Relaxed structures: HfSb2

In HfSb2, every Sb atom was replaced by P, As, Pb or Bi. Each began in the structure of HfSb2, and the atoms and the lattice relaxed within its symmetry.

HfP2 (P4/nmm), relaxed in PBEsol (our DFT code):
{"group": "P4/nmm", "origin": 2, "cell": {"a": 3.503, "c": 7.8}, "sites": [["Hf", "2c", 0.25, 0.25, 0.7342], ["P", "2a", 0.25, 0.75, 0], ["P", "2c", 0.25, 0.25, 0.3873]]}

HfP2 (P4/nmm), relaxed in OFR2 (VASP):
{"group": "P4/nmm", "origin": 2, "cell": {"a": 3.531, "c": 7.811}, "sites": [["Hf", "2c", 0.25, 0.25, 0.7327], ["P", "2a", 0.25, 0.75, 0], ["P", "2c", 0.25, 0.25, 0.3846]]}

HfP2 (P4/nmm), relaxed in HSE06 (our DFT code):
{"group": "P4/nmm", "origin": 2, "cell": {"a": 3.53, "c": 7.848}, "sites": [["Hf", "2c", 0.25, 0.25, 0.7337], ["P", "2a", 0.25, 0.75, 0], ["P", "2c", 0.25, 0.25, 0.3857]]}

HfAs2 (P4/nmm), relaxed in PBEsol (our DFT code):
{"group": "P4/nmm", "origin": 2, "cell": {"a": 3.71, "c": 8.016}, "sites": [["As", "2a", 0.25, 0.75, 0], ["As", "2c", 0.25, 0.25, 0.3831], ["Hf", "2c", 0.25, 0.25, 0.7318]]}

HfAs2 (P4/nmm), relaxed in OFR2 (VASP):
{"group": "P4/nmm", "origin": 2, "cell": {"a": 3.722, "c": 8.02}, "sites": [["As", "2a", 0.25, 0.75, 0], ["As", "2c", 0.25, 0.25, 0.3821], ["Hf", "2c", 0.25, 0.25, 0.7306]]}

HfAs2 (P4/nmm), relaxed in HSE06 (our DFT code):
{"group": "P4/nmm", "origin": 2, "cell": {"a": 3.728, "c": 8.093}, "sites": [["As", "2a", 0.25, 0.75, 0], ["As", "2c", 0.25, 0.25, 0.3838], ["Hf", "2c", 0.25, 0.25, 0.731]]}

HfPb2 (P4/nmm), unstable to distortion according to a learned potential, relaxed in PBEsol (our DFT code):
{"group": "P4/nmm", "origin": 2, "cell": {"a": 4.242, "c": 8.468}, "sites": [["Hf", "2c", 0.25, 0.25, 0.7191], ["Pb", "2a", 0.25, 0.75, 0], ["Pb", "2c", 0.25, 0.25, 0.3574]]}

HfPb2 (P4/nmm), unstable to distortion according to a learned potential, relaxed in OFR2 (VASP):
{"group": "P4/nmm", "origin": 2, "cell": {"a": 4.226, "c": 8.506}, "sites": [["Hf", "2c", 0.25, 0.25, 0.719], ["Pb", "2a", 0.25, 0.75, 0], ["Pb", "2c", 0.25, 0.25, 0.3582]]}

HfPb2 (P4/nmm), unstable to distortion according to a learned potential, relaxed in HSE06 (our DFT code):
{"group": "P4/nmm", "origin": 2, "cell": {"a": 4.278, "c": 8.522}, "sites": [["Hf", "2c", 0.25, 0.25, 0.7141], ["Pb", "2a", 0.25, 0.75, 0], ["Pb", "2c", 0.25, 0.25, 0.3522]]}

HfPb2 (P4/nmm), held on the lattice of HfSb2, relaxed in r2SCAN (our DFT code):
{"group": "P4/nmm", "origin": 2, "cell": {"a": 4.119, "c": 8.567}, "sites": [["Hf", "2c", 0.25, 0.25, 0.7226], ["Pb", "2a", 0.25, 0.75, 0], ["Pb", "2c", 0.25, 0.25, 0.3644]]}

HfPb2 (P4/nmm), held on the lattice of HfSb2, relaxed in PBEsol (our DFT code):
{"group": "P4/nmm", "origin": 2, "cell": {"a": 4.083, "c": 8.468}, "sites": [["Hf", "2c", 0.25, 0.25, 0.7238], ["Pb", "2a", 0.25, 0.75, 0], ["Pb", "2c", 0.25, 0.25, 0.3656]]}

HfPb2 (P4/nmm), held on the lattice of HfSb2, relaxed in OFR2 (VASP):
{"group": "P4/nmm", "origin": 2, "cell": {"a": 4.092, "c": 8.48}, "sites": [["Hf", "2c", 0.25, 0.25, 0.7226], ["Pb", "2a", 0.25, 0.75, 0], ["Pb", "2c", 0.25, 0.25, 0.3644]]}

HfPb2 (P4/nmm), held on the lattice of HfSb2, relaxed in HSE06 (our DFT code):
{"group": "P4/nmm", "origin": 2, "cell": {"a": 4.102, "c": 8.557}, "sites": [["Hf", "2c", 0.25, 0.25, 0.724], ["Pb", "2a", 0.25, 0.75, 0], ["Pb", "2c", 0.25, 0.25, 0.365]]}
